Relaxed structures: BaSi2

In BaSi2, one Ba atom in 8 was replaced by Zr or Gd. All runs used one cell of 24 atoms, in which the atoms and the lattice relaxed.

BaSi2 (P4332), relaxed in SOGGA (VASP):
{"group": "P4_332", "cell": {"a": 6.631}, "sites": [["Ba", "4a", 0.125, 0.125, 0.125], ["Si", "8c", 0.0808, 0.5808, 0.9192]]}

Zr substituting for Ba in BaSi2 (P4332), 1 in 8, spin-polarized, relaxed in r2SCAN (VASP):
{"group": "R32", "cell": {"a": 9.341, "c": 23.321}, "sites": [["Ba", "3a", 0, 0, 0], ["Ba", "18f", 0.0001, 0.2496, 0.7496], ["Si", "6c", 0, 0, 0.1469], ["Si", "6c", 0, 0, 0.3764], ["Si", "18f", 0.0384, 0.5951, 0.7991], ["Si", "18f", 0.054, 0.6104, 0.2992], ["Zr", "3b", 0, 0, 0.5]]}

Zr substituting for Ba in BaSi2 (P4332), 1 in 8, spin-polarized, relaxed in PBEsol (VASP) (doubtful):
{"group": "R32", "cell": {"a": 9.185, "c": 23.312}, "sites": [["Ba", "3a", 0, 0, 0], ["Ba", "18f", 0.0056, 0.2506, 0.7486], ["Si", "6c", 0, 0, 0.1476], ["Si", "6c", 0, 0, 0.3789], ["Si", "18f", 0.0333, 0.5877, 0.8002], ["Si", "18f", 0.053, 0.6113, 0.2983], ["Zr", "3b", 0, 0, 0.5]]}

Zr substituting for Ba in BaSi2 (P4332), 1 in 8, spin-polarized, relaxed in SOGGA (VASP) (doubtful):
{"group": "R32", "cell": {"a": 9.132, "c": 23.234}, "sites": [["Ba", "3a", 0, 0, 0], ["Ba", "18f", 0.0062, 0.2502, 0.7485], ["Si", "6c", 0, 0, 0.1474], ["Si", "6c", 0, 0, 0.3788], ["Si", "18f", 0.0331, 0.5869, 0.8003], ["Si", "18f", 0.0526, 0.6112, 0.2982], ["Zr", "3b", 0, 0, 0.5]]}
